Crystal record: NbZr3Si2Ge2 (Pm)

This crystal was modelled from HfTi3Si2Ge2 (Pm; itself made from TiSi by substitution) by replacing Ti by Zr, then replacing Hf by Nb.

We optimised the atoms and lattice with plane-wave PBE in GPAW, keeping the symmetry. For comparison we relaxed it with the machine-learned potential PET-MAD-S 1.6 and LAK (VASP).

Computing times, on virtual CPUs of a shared server
Method | k-points | One run
PBE (GPAW) | 7×10×6 | 3.3 min on 8 CPUs
LAK (VASP) | 7×10×6 | not given
PET-MAD-S 1.6 | n/a | under 1 s on 1 CPU
One run is the wall time to compute the 8-atom cell from scratch, at fixed geometry with those k-points, plus any analysis of its bands, orbitals and charges, which differs between methods.

The density of states is a broadened average over interpolated bands, and can be 20% or more from the value at the Fermi level itself.

The crystal is monoclinic, Pm (No. 6), with a = 5.311 Å, b = 3.840 Å, c = 6.959 Å, β = 90.7°. Its sites are Si 1a (0.344, 0, 0.293), 1b (0.851, 1/2, 0.712); Zr 1a (0.827, 0, 0.430), 1b (0.328, 1/2, 0.572), 1b (0.567, 1/2, 0.075); Ge 1a (0.554, 0, 0.797), 1b (0.053, 1/2, 0.199); Nb 1a (0.072, 0, 0.923).

At 0 K, PET-MAD-S 1.6 finds no imaginary vibration in a supercell of 32 atoms.

Method | Formation energy (eV/atom) | Volume per atom (Å³) | Bulk modulus (GPa) | Density of states at E_F (states/eV per atom)
PBE | −0.747 | 17.74 | n/a | 0.43
PET-MAD-S 1.6 | −0.809 | 17.56 | 131 | n/a
LAK | n/a | 18.14 | n/a | 0.41

It has no band gap in PBE, and the states at the Fermi level are mainly Zr d and Nb d.